Computed properties of VMo3 (Fm-3m)

VMo3 was modelled from NbMo3 (Fm-3m) by replacing Nb by V.

r2SCAN: meta-GGA DFT (our DFT code), gave the structure
HSE06: hybrid DFT (our DFT code), relaxed for itself

Computing times, on virtual CPUs of a shared AMD EPYC server
Method | k-points | One run
r2SCAN (our DFT code) | 10×10×10 | 15 s on 1 CPU
r2SCAN+rVV10 (VASP) | 10×10×10 | not given
MS0 (VASP) | 10×10×10 | not given
HSE06 (our DFT code) | 8×8×8 | 41 s on 2 CPUs
One run is the wall time to compute the 4-atom cell from scratch, at fixed geometry with those k-points, plus any analysis of its bands, orbitals and charges, which differs between methods.

The plasma energy is the unscreened one, from the bands' slopes on the Fermi surface, which was sampled on a fine grid of its own, and not on the k-mesh. It is not the plasmon's energy, which is shifted by transitions between bands. Among metals that have been measured, Drude fits to optical data mostly come within 10% of such values for simple and noble metals. They are up to about 40% lower for transition metals and their compounds, and lower still for strongly correlated ones. The resistivity is only the part that phonons cause in a perfect, ordered crystal, by the Boltzmann equation with harmonic phonons and no thermal expansion. ABINIT's is scaled to our DFT code's PBEsol plasma energy. In tests, half of 74 compounds measured 1.1 to 2 times r2SCAN's value, or 1.2 to 2.1 times PBEsol's, in part from their defects. A quarter measured more, carbides often several times as much, and a few about a third less than was computed. HSE06 tends to make a metal's bands too wide and its moments too large, so a GGA is often nearer to measurement.

The crystal is cubic (Fm-3m). Its primitive cell in JSON:
{"lattice_angstrom": [[0.0, 3.1065, 3.1065], [3.1065, 0.0, 3.1065], [3.1065, 3.1065, 0.0]], "species": ["V", "Mo", "Mo", "Mo"], "fractional": [[0.0, 0.0, 0.0], [0.5, 0.5, 0.5], [0.25, 0.25, 0.25], [0.75, 0.75, 0.75]]}

At 0 K, r2SCAN finds no imaginary vibration in a supercell of 256 atoms.

Property | r2SCAN | HSE06
Formation energy (eV/atom) | −0.108 | −0.115
Volume per atom (Å³) | 14.99 | 14.76
Resistivity from phonons at 300 K (mean over directions), in μΩ cm | 4.94 | n/a
Drude plasma energy (mean over directions), in eV | 7.53 | n/a

It has no band gap in r2SCAN, and the states at the Fermi level are mainly Mo d and V d. It has none in HSE06 either.